Trigonal BaIrNiZn from first principles

This crystal was built from BaIrNiCu (R3m) by replacing Cu by Zn.

Method
We optimised the atoms and lattice with plane-wave r2SCAN in our DFT code, keeping the symmetry. For comparison we relaxed it with the hybrid HSE06 (our DFT code).

Computing times, on virtual CPUs of a shared AMD EPYC server
Method | k-points | One run
r2SCAN (our DFT code) | 10×10×10 | 84 s on 1 CPU
r2SCAN+rVV10 (our DFT code) | 10×10×10 | 56 s on 1 CPU
HSE06 (our DFT code) | 8×8×8 | 66 s on 4 CPUs
HSE12+SOC (our DFT code) | 8×8×8 | 3.6 min on 16 CPUs
PBEsol+DMFT (w2dynamics) | 10×10×10 | not given
One run is the wall time to compute the 4-atom cell from scratch, at fixed geometry with those k-points, plus any analysis of its bands, orbitals and charges, which differs between methods. DMFT's k-points and times are for primitive cells, which can have fewer atoms, and one run covers its bands and all the iterations of its loop.

The properties listed below are for a state with no moment on Ni. The plasma energy is the unscreened one, from the bands' slopes on the Fermi surface, which was sampled on a fine grid of its own, and not on the k-mesh. It is not the plasmon's energy, which is shifted by transitions between bands. Among metals that have been measured, Drude fits to optical data mostly come within 10% of such values for simple and noble metals. They are up to about 40% lower for transition metals and their compounds, and lower still for strongly correlated ones. The mean over directions is a root mean square, and can be far from the value in any one direction: here the values in the basal plane and along c differ by a factor of up to 1.8. Spin-orbit coupling can matter with Ir: in tests on metals with 5d elements, it lowered the plasma energy by 5% typically and 17% at most. The resistivity is only the part that phonons cause in a perfect, ordered crystal, by the Boltzmann equation with harmonic phonons and no thermal expansion. In tests, half of 74 compounds measured 1.1 to 2 times r2SCAN's value, or 1.2 to 2.1 times PBEsol's, in part from their defects. A quarter measured more, carbides often several times as much, and a few about a third less than was computed. Spin-orbit coupling is left out, and can matter with Ir: in tests with Ta, W, Re, Ir and Pt, leaving it out put the resistivity 4 to 36% low. The mean over directions is the inverse of the mean conductivity, and is near a polycrystal's value. HSE06 tends to make a metal's bands too wide and its moments too large, so a GGA is often nearer to measurement.

Structure
data_BaIrNiZn
_symmetry_space_group_name_H-M 'R3m'
_symmetry_Int_Tables_number 160
_cell_length_a 4.28
_cell_length_b 4.28
_cell_length_c 16.515
_cell_angle_alpha 90
_cell_angle_beta 90
_cell_angle_gamma 120
loop_
_atom_site_label
_atom_site_fract_x
_atom_site_fract_y
_atom_site_fract_z
Ni1 0 0 0.1852
Zn1 0 0 0.814
Ba1 0 0 0.0007
Ir1 0 0 0.5052

Stability
At 0 K, r2SCAN finds no imaginary vibration in a supercell of 256 atoms.

Properties
Property | Method and value
Formation energy (eV/atom) | r2SCAN gives −0.236, HSE06 gives −0.180
Volume per atom (Å³) | r2SCAN gives 21.83, HSE06 gives 21.88
Resistivity from phonons at 300 K (mean over directions), in μΩ cm | r2SCAN gives 32.6
Drude plasma energy (mean over directions), in eV | r2SCAN gives 3.32

It has no band gap in r2SCAN, and the states at the Fermi level are mainly Ni d and Ir d. It has none in HSE06 or HSE12+SOC either. Local-orbital LDA in the program SIESTA disagrees on the volume per atom, giving 20.16 Å³. Dynamical mean-field theory (PBEsol+DMFT in w2dynamics; U = 8.5 eV and J = 0.93 eV on Ni d) describes the paramagnet at 600 K. Such results depend on U and J. The paramagnet is a Fermi liquid. It has a mass enhancement of 1.3 and no large unscreened d moment.